Relaxed structures: IrCo2Cu2Al5

Films of IrCo2Cu2Al5 with (010) faces were cut to different thicknesses. Each has the bulk's composition, and bare surfaces. Indices refer to the conventional cell of the ordered crystal (C2/m). The in-plane lattice was held at the bulk's, and all atoms relaxed.

The (010) surface of IrCo2Cu2Al5 (C2/m), 4.0 Å film, relaxed in r2SCAN:
20
Lattice="10.1423 -0.0017 0 -0.1977 6.6499 0 0 0 14.9889" pbc="T T F"
Cu 6.03 1.003 6.406
Al -0.099 3.325 6.351
Cu 3.915 5.645 6.406
Al 8.628 0.948 6.497
Al 1.317 5.7 6.497
Co 7.617 3.114 6.617
Co 2.327 3.534 6.617
Al 3.515 1.38 6.749
Al 6.43 5.268 6.749
Ir 4.972 3.324 6.834
Ir 0 0 8.155
Al 1.458 1.944 8.24
Al 8.487 4.704 8.24
Co 7.497 0.208 8.372
Co 2.447 6.44 8.372
Al 6.487 2.375 8.492
Al 3.458 4.274 8.492
Al 5.071 -0.001 8.638
Cu 9.085 2.319 8.583
Cu 0.86 4.329 8.583

The (010) surface of IrCo2Cu2Al5 (C2/m), 4.0 Å film, relaxed in PBEsol:
20
Lattice="10.1143 0.0029 0 -0.1942 6.6447 0 0 0 14.9889" pbc="T T F"
Al -0.097 3.322 6.34
Cu 6.01 1.013 6.414
Cu 3.91 5.635 6.414
Al 8.608 0.945 6.471
Al 1.312 5.703 6.471
Co 7.593 3.112 6.63
Co 2.327 3.536 6.63
Al 3.498 1.377 6.726
Al 6.422 5.271 6.726
Ir 4.96 3.324 6.839
Ir 0 0 8.15
Al 1.462 1.947 8.263
Al 8.458 4.701 8.263
Co 7.481 0.215 8.359
Co 2.439 6.433 8.359
Al 6.466 2.382 8.518
Al 3.454 4.266 8.518
Al 5.057 0.001 8.649
Cu 9.064 2.314 8.575
Cu 0.856 4.334 8.575

The (010) surface of IrCo2Cu2Al5 (C2/m), 6.0 Å film, relaxed in r2SCAN:
30
Lattice="10.1423 -0.0017 0 -0.1977 6.6499 0 0 0 16.9778" pbc="T T F"
Al -0.099 3.325 6.385
Al 8.761 0.801 6.546
Cu 6.112 1.014 6.465
Ir 4.972 3.324 6.503
Cu 3.832 5.634 6.465
Al 1.183 5.847 6.546
Co 7.637 3.04 6.57
Co 2.307 3.608 6.57
Al 3.43 1.424 6.688
Al 6.515 5.224 6.688
Ir 0 0 8.489
Al 5.071 -0.001 8.489
Co 7.423 0.147 8.489
Al 1.509 2.012 8.489
Cu 9.004 2.305 8.489
Al 6.268 2.674 8.489
Al 3.676 3.974 8.489
Cu 0.94 4.344 8.489
Al 8.436 4.636 8.489
Co 2.522 6.502 8.489
Al 3.43 1.424 10.29
Al 6.515 5.224 10.29
Al 8.761 0.801 10.431
Co 7.637 3.04 10.408
Co 2.307 3.608 10.408
Al 1.183 5.847 10.431
Cu 6.112 1.014 10.513
Ir 4.972 3.324 10.474
Cu 3.832 5.634 10.513
Al -0.099 3.325 10.593

The (010) surface of IrCo2Cu2Al5 (C2/m), 6.0 Å film, relaxed in PBEsol:
30
Lattice="10.1143 0.0029 0 -0.1942 6.6447 0 0 0 16.9778" pbc="T T F"
Al -0.097 3.322 6.38
Al 8.736 0.797 6.536
Cu 6.096 1.022 6.464
Ir 4.96 3.324 6.501
Cu 3.824 5.625 6.464
Al 1.184 5.851 6.536
Co 7.614 3.044 6.579
Co 2.306 3.604 6.579
Al 3.42 1.419 6.675
Al 6.5 5.228 6.675
Ir 0 0 8.489
Al 5.057 0.001 8.489
Co 7.405 0.144 8.489
Al 1.503 2.015 8.489
Cu 8.971 2.296 8.489
Al 6.246 2.664 8.489
Al 3.674 3.983 8.489
Cu 0.949 4.352 8.489
Al 8.417 4.632 8.489
Co 2.515 6.503 8.489
Al 3.42 1.419 10.302
Al 6.5 5.228 10.302
Al 8.736 0.797 10.442
Co 7.614 3.044 10.399
Co 2.306 3.604 10.399
Al 1.184 5.851 10.442
Cu 6.096 1.022 10.514
Ir 4.96 3.324 10.477
Cu 3.824 5.625 10.514
Al -0.097 3.322 10.598

The (010) surface of IrCo2Cu2Al5 (C2/m), 8.0 Å film, relaxed in r2SCAN:
40
Lattice="10.1423 -0.0017 0 -0.1977 6.6499 0 0 0 18.9667" pbc="T T F"
Cu 6.081 1.032 6.428
Al -0.099 3.325 6.442
Cu 3.864 5.616 6.428
Al 8.66 0.917 6.488
Al 1.284 5.731 6.488
Al 3.437 1.406 6.648
Co 7.601 3.065 6.625
Ir 4.972 3.324 6.594
Co 2.344 3.583 6.625
Al 6.507 5.242 6.648
Ir 0 0 8.267
Al 5.071 -0.001 8.441
Co 7.445 0.155 8.416
Co 2.5 6.493 8.416
Al 1.544 1.99 8.492
Al 8.4 4.659 8.492
Cu 8.967 2.299 8.562
Al 6.29 2.681 8.574
Al 3.654 3.967 8.574
Cu 0.977 4.349 8.562
Al 8.824 0.642 10.393
Cu 6.147 1.023 10.404
Cu 3.797 5.625 10.404
Al 1.12 6.007 10.393
Al 3.428 1.334 10.475
Al -0.099 3.325 10.526
Al 6.517 5.314 10.475
Co 7.67 3.168 10.551
Co 2.275 3.481 10.551
Ir 4.972 3.324 10.7
Co 7.514 0.257 12.342
Al 1.535 1.918 12.319
Al 8.409 4.73 12.319
Co 2.431 6.391 12.342
Ir 0 0 12.373
Al 5.071 -0.001 12.525
Cu 9.034 2.29 12.539
Al 6.454 2.405 12.479
Al 3.49 4.243 12.479
Cu 0.911 4.358 12.539

The (010) surface of IrCo2Cu2Al5 (C2/m), 8.0 Å film, relaxed in PBEsol:
40
Lattice="10.1143 0.0029 0 -0.1942 6.6447 0 0 0 18.9667" pbc="T T F"
Cu 6.064 1.038 6.434
Al -0.097 3.322 6.437
Cu 3.856 5.609 6.434
Al 8.638 0.908 6.479
Al 1.282 5.739 6.479
Al 3.427 1.403 6.643
Co 7.58 3.067 6.63
Ir 4.96 3.324 6.586
Co 2.34 3.581 6.63
Al 6.493 5.244 6.643
Ir 0 0 8.277
Co 7.425 0.153 8.422
Co 2.495 6.495 8.422
Al 5.057 0.001 8.45
Al 1.534 1.993 8.501
Al 8.386 4.655 8.501
Cu 8.932 2.292 8.557
Al 6.267 2.678 8.573
Al 3.653 3.97 8.573
Cu 0.988 4.355 8.557
Al 8.808 0.649 10.393
Cu 6.143 1.035 10.41
Cu 3.777 5.613 10.41
Al 1.112 5.998 10.393
Al 3.426 1.331 10.466
Co 7.65 3.174 10.544
Al -0.097 3.322 10.516
Co 2.271 3.473 10.544
Al 6.494 5.316 10.466
Ir 4.96 3.324 10.69
Co 7.494 0.26 12.337
Al 1.533 1.92 12.323
Al 8.387 4.727 12.323
Co 2.426 6.388 12.337
Ir 0 0 12.381
Al 5.057 0.001 12.529
Cu 9.01 2.288 12.533
Al 6.436 2.418 12.487
Al 3.484 4.229 12.487
Cu 0.91 4.359 12.533
